Relaxed structures: Ti5In2Sn

Films of Ti5In2Sn with (100) faces were cut to different thicknesses. Each has the bulk's composition, and bare surfaces. Indices refer to the conventional cell of the ordered crystal (I4/mmm). On the tetragonal axes of the simpler crystal in which Ti and Sn aren't told apart, (100) is of the type {110}. The in-plane lattice was held at the bulk's, and all atoms relaxed.

The (100) surface of Ti5In2Sn (I4/mmm), 4.1 Å film, relaxed in r2SCAN:
16
Lattice="17.047 0 0 0 4.1606 0 0 0 15.0633" pbc="T T F"
Sn 0 2.08 6.253
In 4.316 2.08 6.363
In 12.731 2.08 6.363
Ti 2.006 0 6.482
Ti 15.041 0 6.482
Ti 6.451 0 6.744
Ti 10.596 0 6.744
Ti 8.523 2.08 6.741
Ti 0 0 8.323
Ti 2.072 2.08 8.319
Ti 14.975 2.08 8.319
Ti 6.517 2.08 8.581
Ti 10.53 2.08 8.581
In 4.207 0 8.701
In 12.839 0 8.701
Sn 8.523 0 8.81

The (100) surface of Ti5In2Sn (I4/mmm), 4.1 Å film, relaxed in PBEsol:
16
Lattice="16.846 0 0 0 4.127 0 0 0 15.0633" pbc="T T F"
Sn 0 2.063 6.254
In 4.267 2.063 6.372
In 12.579 2.063 6.372
Ti 1.983 0 6.489
Ti 14.863 0 6.489
Ti 6.388 0 6.749
Ti 10.458 0 6.749
Ti 8.423 2.063 6.763
Ti 0 0 8.3
Ti 2.035 2.063 8.314
Ti 14.811 2.063 8.314
Ti 6.44 2.063 8.574
Ti 10.406 2.063 8.574
In 4.156 0 8.692
In 12.69 0 8.692
Sn 8.423 0 8.809

The (100) surface of Ti5In2Sn (I4/mmm), 6.2 Å film, relaxed in r2SCAN:
24
Lattice="17.047 0 0 0 4.1606 0 0 0 17.1266" pbc="T T F"
In 4.302 2.08 6.315
In 12.745 2.08 6.315
Sn 0 2.08 6.434
Ti 6.474 0 6.58
Ti 10.573 0 6.58
Ti 8.523 2.08 6.596
Ti 2.033 0 6.654
Ti 15.013 0 6.654
Ti 0 0 8.563
In 4.294 0 8.563
Sn 8.523 0 8.563
In 12.752 0 8.563
Ti 2.061 2.08 8.563
Ti 6.501 2.08 8.563
Ti 10.546 2.08 8.563
Ti 14.986 2.08 8.563
Ti 2.033 0 10.473
Ti 6.474 0 10.546
Ti 10.573 0 10.546
Ti 15.013 0 10.473
Ti 8.523 2.08 10.53
Sn 0 2.08 10.693
In 4.302 2.08 10.812
In 12.745 2.08 10.812

The (100) surface of Ti5In2Sn (I4/mmm), 6.2 Å film, relaxed in PBEsol:
24
Lattice="16.846 0 0 0 4.127 0 0 0 17.1266" pbc="T T F"
In 4.243 2.063 6.333
In 12.603 2.063 6.333
Sn 0 2.063 6.437
Ti 6.408 0 6.606
Ti 10.438 0 6.606
Ti 8.423 2.063 6.617
Ti 2.002 0 6.679
Ti 14.844 0 6.679
Ti 0 0 8.563
In 4.238 0 8.563
Sn 8.423 0 8.563
In 12.608 0 8.563
Ti 2.028 2.063 8.563
Ti 6.419 2.063 8.563
Ti 10.427 2.063 8.563
Ti 14.818 2.063 8.563
Ti 2.002 0 10.448
Ti 14.844 0 10.448
Ti 6.408 0 10.521
Ti 10.438 0 10.521
Ti 8.423 2.063 10.51
Sn 0 2.063 10.689
In 4.243 2.063 10.794
In 12.603 2.063 10.794

The (100) surface of Ti5In2Sn (I4/mmm), 8.3 Å film, relaxed in r2SCAN:
32
Lattice="17.047 0 0 0 4.1606 0 0 0 19.1899" pbc="T T F"
In 4.335 2.08 6.276
In 12.712 2.08 6.276
Sn 0 2.08 6.36
Ti 2.032 0 6.589
Ti 15.015 0 6.589
Ti 6.497 0 6.656
Ti 10.55 0 6.656
Ti 8.523 2.08 6.72
Ti 0 0 8.482
In 4.267 0 8.512
In 12.78 0 8.512
Ti 2.076 2.08 8.493
Ti 14.971 2.08 8.493
Ti 6.475 2.08 8.624
Ti 10.572 2.08 8.624
Sn 8.523 0 8.676
Sn 0 2.08 10.514
Ti 2.049 0 10.566
Ti 14.998 0 10.566
Ti 6.447 0 10.697
Ti 10.6 0 10.697
In 4.257 2.08 10.678
Ti 8.523 2.08 10.708
In 12.79 2.08 10.678
Ti 0 0 12.47
Ti 2.026 2.08 12.534
Ti 15.021 2.08 12.534
Ti 6.491 2.08 12.601
Ti 10.556 2.08 12.601
Sn 8.523 0 12.83
In 4.188 0 12.913
In 12.859 0 12.913

The (100) surface of Ti5In2Sn (I4/mmm), 8.3 Å film, relaxed in PBEsol:
32
Lattice="16.846 0 0 0 4.127 0 0 0 19.1899" pbc="T T F"
In 4.281 2.063 6.296
In 12.565 2.063 6.296
Sn 0 2.063 6.387
Ti 2.005 0 6.625
Ti 14.841 0 6.625
Ti 6.43 0 6.677
Ti 10.416 0 6.677
Ti 8.423 2.063 6.743
Ti 0 0 8.503
In 4.216 0 8.521
In 12.63 0 8.521
Ti 2.053 2.063 8.512
Ti 14.793 2.063 8.512
Ti 6.399 2.063 8.628
Ti 10.447 2.063 8.628
Sn 8.423 0 8.675
Sn 0 2.063 10.515
Ti 2.024 0 10.562
Ti 14.822 0 10.562
Ti 6.37 0 10.678
Ti 10.476 0 10.678
In 4.207 2.063 10.669
Ti 8.423 2.063 10.687
In 12.639 2.063 10.669
Ti 0 0 12.447
Ti 1.993 2.063 12.513
Ti 14.853 2.063 12.513
Ti 6.418 2.063 12.565
Ti 10.428 2.063 12.565
Sn 8.423 0 12.802
In 4.142 0 12.894
In 12.704 0 12.894

The (100) surface of Ti5In2Sn (I4/mmm), 10.3 Å film, relaxed in r2SCAN:
40
Lattice="17.047 0 0 0 4.1606 0 0 0 21.2532" pbc="T T F"
In 4.295 2.08 6.26
In 12.752 2.08 6.26
Sn 0 2.08 6.461
Ti 6.474 0 6.587
Ti 10.573 0 6.587
Ti 8.523 2.08 6.631
Ti 2.01 0 6.654
Ti 15.037 0 6.654
In 4.27 0 8.488
In 12.777 0 8.488
Ti 6.485 2.08 8.549
Ti 10.562 2.08 8.549
Ti 0 0 8.595
Sn 8.523 0 8.591
Ti 2.086 2.08 8.578
Ti 14.961 2.08 8.578
Ti 2.105 0 10.627
Ti 6.457 0 10.627
Ti 10.59 0 10.627
Ti 14.942 0 10.627
Sn 0 2.08 10.627
In 4.306 2.08 10.627
Ti 8.523 2.08 10.627
In 12.741 2.08 10.627
Ti 0 0 12.658
Sn 8.523 0 12.662
Ti 2.086 2.08 12.676
Ti 6.485 2.08 12.704
Ti 10.562 2.08 12.704
Ti 14.961 2.08 12.676
In 4.27 0 12.765
In 12.777 0 12.765
Ti 2.01 0 14.6
Ti 15.037 0 14.6
Ti 8.523 2.08 14.623
Ti 6.474 0 14.667
Ti 10.573 0 14.667
Sn 0 2.08 14.793
In 4.295 2.08 14.994
In 12.752 2.08 14.994

The (100) surface of Ti5In2Sn (I4/mmm), 10.3 Å film, relaxed in PBEsol:
40
Lattice="16.846 0 0 0 4.127 0 0 0 21.2532" pbc="T T F"
In 4.24 2.063 6.296
In 12.606 2.063 6.296
Sn 0 2.063 6.485
Ti 6.409 0 6.627
Ti 10.437 0 6.627
Ti 1.983 0 6.692
Ti 14.863 0 6.692
Ti 8.423 2.063 6.675
In 4.215 0 8.508
In 12.631 0 8.508
Ti 0 0 8.618
Sn 8.423 0 8.609
Ti 2.051 2.063 8.6
Ti 6.406 2.063 8.57
Ti 10.44 2.063 8.57
Ti 14.795 2.063 8.6
Ti 2.068 0 10.627
Ti 6.382 0 10.627
Ti 10.464 0 10.627
Ti 14.778 0 10.627
Sn 0 2.063 10.627
In 4.254 2.063 10.627
Ti 8.423 2.063 10.627
In 12.592 2.063 10.627
Ti 0 0 12.635
Sn 8.423 0 12.644
In 4.215 0 12.745
In 12.631 0 12.745
Ti 2.051 2.063 12.653
Ti 6.406 2.063 12.683
Ti 10.44 2.063 12.683
Ti 14.795 2.063 12.653
Ti 1.983 0 14.561
Ti 6.409 0 14.627
Ti 10.437 0 14.627
Ti 14.863 0 14.561
Ti 8.423 2.063 14.578
Sn 0 2.063 14.768
In 4.24 2.063 14.957
In 12.606 2.063 14.957
